Crystal record: Pd3Cd3Al2 (Pmm2)

The starting structure is that of Ag3Sn (Pmmn), with Sn replaced by Al and Ag replaced by equal parts of Pd and Cd in one ordered arrangement.

How was it computed?
Structure relaxed by PBE in the program VASP. Relaxed separately: the machine-learned potential PET-OMat-S.

Computing times, on virtual CPUs of a shared Intel Xeon (Granite Rapids) server
Method | k-points | One run
PBE (VASP) | 8×6×7 | not given
r2SCAN (our DFT code) | 8×6×7 | 3.2 min on 1 CPU
PET-OMat-S | n/a | under 1 s on 1 CPU
One run is the wall time to compute the 8-atom cell from scratch, at fixed geometry with those k-points, plus any analysis of its bands, orbitals and charges, which differs between methods.

A machine-learned potential finds that this structure, once disturbed, distorts and gains at least 87 meV per atom. The density of states is a broadened average over interpolated bands, and can be 20% or more from the value at the Fermi level itself.

What does the calculation predict?
Property | Method and value
Formation energy (eV/atom) | PBE gives −0.315, PET-OMat-S gives −0.326
Volume per atom (Å³) | PBE gives 17.27, PET-OMat-S gives 17.27
Density of states at E_F (states/eV per atom) | PBE gives 0.34

It has no band gap in PBE.

What is known of its stability?
At 0 K, PET-OMat-S finds it unstable against strain.

Where are the atoms?
The crystal is orthorhombic (Pmm2). Its primitive cell in extended XYZ format, in Å:
8
Lattice="4.4328 0 0 0 5.9267 0 0 0 5.2578" pbc="T T T"
Al 0 0 1.749
Al 2.216 2.963 3.449
Pd 2.216 0 3.384
Pd 2.216 1.434 0.935
Pd 2.216 4.493 0.935
Cd 0 2.963 1.742
Cd 0 1.45 4.419
Cd 0 4.476 4.419